Relaxed structures: MnFe3

A uniaxial stress strained MnFe3 along [100]. Positive strain is tensile. Indices refer to the conventional cell of the ordered crystal (C2/m). On the cubic axes of the simpler crystal in which Mn and Fe aren't told apart, [100] is of the type <332>. The atoms and the rest of the lattice relaxed, so that the only stress is the imposed one.

MnFe3 (C2/m), -0.75% uniaxial strain along [100], relaxed in LDA (VASP):
{"group": "C2/m", "cell": {"a": 7.894, "b": 2.397, "c": 4.16, "beta": 99.81}, "sites": [["Fe", "2d", 0, 0.5, 0.5], ["Fe", "4i", 0.2492, 0, 0.7488], ["Mn", "2a", 0, 0, 0]]}

MnFe3 (C2/m), +0.75% uniaxial strain along [100], relaxed in LDA (VASP):
{"group": "C2/m", "cell": {"a": 8.013, "b": 2.395, "c": 4.143, "beta": 100.28}, "sites": [["Fe", "2d", 0, 0.5, 0.5], ["Fe", "4i", 0.2493, 0, 0.7491], ["Mn", "2a", 0, 0, 0]]}

MnFe3 (C2/m), +1.5% uniaxial strain along [100], relaxed in LDA (VASP):
{"group": "C2/m", "cell": {"a": 8.073, "b": 2.394, "c": 4.136, "beta": 100.51}, "sites": [["Fe", "2d", 0, 0.5, 0.5], ["Fe", "4i", 0.2493, 0, 0.7493], ["Mn", "2a", 0, 0, 0]]}

MnFe3 (C2/m), +1.5% uniaxial strain along [100], other dimensions held, relaxed in LDA (VASP):
{"group": "C2/m", "cell": {"a": 8.073, "b": 2.396, "c": 4.153, "beta": 100.19}, "sites": [["Fe", "2d", 0, 0.5, 0.5], ["Fe", "4i", 0.2492, 0, 0.7491], ["Mn", "2a", 0, 0, 0]]}
